Monoclinic Mg2BeHg3Se3Te3 from first principles

Mg2BeHg3Se3Te3 was built from MgCdSeTe (R3m) by replacing 33.3% of the Mg by Zn in an ordered pattern, then replacing Cd by Hg, then replacing Zn by Be.

HSE06: hybrid DFT (our DFT code), gave the structure
r2SCAN: meta-GGA DFT (our DFT code), relaxed for itself
r2SCAN+SOC: meta-GGA DFT (our DFT code), at the HSE06 geometry

Computing times, on virtual CPUs of a shared AMD EPYC server
Method | k-points | One run
HSE06 (our DFT code) | 2×2×2 | 1.9 min on 1 CPU
r2SCAN (our DFT code) | 4×4×4 | 3 min on 1 CPU
r2SCAN+SOC (our DFT code) | 4×4×4 | 4.1 min on 4 CPUs
TASK (GPAW) | 4×4×4 | not given
HISS (our DFT code) | 2×2×2 | 2 min on 1 CPU
One run is the wall time to compute the 12-atom cell from scratch, at fixed geometry with those k-points, plus any analysis of its bands, orbitals and charges, which differs between methods. Semilocal runs correct the energies, forces and stresses of HSE06 (our DFT code) and HISS (our DFT code) for a coarse k-mesh, and a single run's time leaves them out.

The HSE06 k-mesh is coarse, which can put its gap about 0.05 eV off.

The crystal is monoclinic (Cm). Its primitive cell in extended XYZ format, in Å:
12
Lattice="-2.169 -1.2523 -7.0977 -0.0082 7.528 0 6.5072 3.7569 -0.0001" pbc="T T T"
Be 4.329 2.499 -7.089
Mg 2.158 3.763 -0.021
Mg 4.329 7.515 -0.021
Se 4.546 4.872 -0.599
Se -0.023 5.272 -0.599
Se 1.966 1.135 -0.581
Hg 4.414 4.907 -3.253
Hg -0.058 5.14 -3.253
Hg 2.154 1.244 -3.25
Te 4.297 2.481 -4.583
Te 0.001 2.575 -4.345
Te 2.222 6.241 -4.345

Property | Method and value
Band gap (eV) | HSE06 gives 0.96, r2SCAN gives 0.58, r2SCAN+SOC gives 0.36
Formation energy (eV/atom) | HSE06 gives −0.622, r2SCAN gives −0.596
Volume per atom (Å³) | HSE06 gives 28.99, r2SCAN gives 29.06
Harmonic-mean electron mass (m_e) | r2SCAN gives 0.080
Harmonic-mean hole mass (m_e) | r2SCAN gives 0.18

In HSE06 the gap is direct. TASK in the program GPAW disagrees on the band gap, giving 1.35 eV. The hybrid HISS in our DFT code disagrees on the band gap, giving 1.30 eV.

At 0 K, HSE06 finds no imaginary vibration at the zone centre.